Relaxed structures: LiCoO2

One point defect at a time was put into LiCoO2: Co vacancy; F interstitial. The perfect cell has 28 atoms. Its lattice was held, and the atoms relaxed.

A neutral Co vacancy in LiCoO2 (R-3m), 28-atom cell, spin-polarized, relaxed in r2SCAN:
{"group": "R-3", "cell": {"a": 7.432, "c": 13.945}, "sites": [["Co", "18f", 0.0511, 0.807, 0.6667], ["Li", "3b", 0, 0, 0.5], ["Li", "18f", 0.0472, 0.8197, 0.1594], ["O", "6c", 0, 0, 0.2623], ["O", "18f", 0.0447, 0.8079, 0.4059], ["O", "18f", 0.0533, 0.789, 0.9251]]}

A neutral F interstitial in LiCoO2 (R-3m), 28-atom cell, spin-polarized, relaxed in r2SCAN:
{"group": "R3", "cell": {"a": 7.432, "c": 13.945}, "sites": [["Co", "3a", 0, 0, 0.9254], ["Co", "9b", 0.0451, 0.8095, 0.5893], ["Co", "9b", 0.1378, 0.4248, 0.9322], ["F", "3a", 0, 0, 0.091], ["Li", "3a", 0, 0, 0.4274], ["Li", "9b", 0.0419, 0.7874, 0.0929], ["Li", "9b", 0.1372, 0.4315, 0.4263], ["O", "3a", 0, 0, 0.2228], ["O", "3a", 0, 0, 0.6617], ["O", "9b", 0.0506, 0.8029, 0.3378], ["O", "9b", 0.0547, 0.8119, 0.8541], ["O", "9b", 0.1373, 0.4229, 0.1839], ["O", "9b", 0.1417, 0.4138, 0.6584]]}

A neutral F interstitial in LiCoO2 (R-3m), 28-atom cell, spin-polarized, relaxed in PBEsol:
{"group": "R3", "cell": {"a": 7.45, "c": 13.801}, "sites": [["Co", "3a", 0, 0, 0.354], ["Co", "9b", 0.0451, 0.8098, 0.0173], ["Co", "9b", 0.1386, 0.4255, 0.3614], ["F", "3a", 0, 0, 0.5165], ["Li", "3a", 0, 0, 0.8557], ["Li", "9b", 0.0419, 0.7884, 0.5224], ["Li", "9b", 0.1374, 0.4315, 0.8551], ["O", "3a", 0, 0, 0.0888], ["O", "3a", 0, 0, 0.6527], ["O", "9b", 0.0511, 0.8017, 0.7664], ["O", "9b", 0.055, 0.8124, 0.2836], ["O", "9b", 0.1366, 0.4221, 0.6127], ["O", "9b", 0.1415, 0.4123, 0.0859]]}
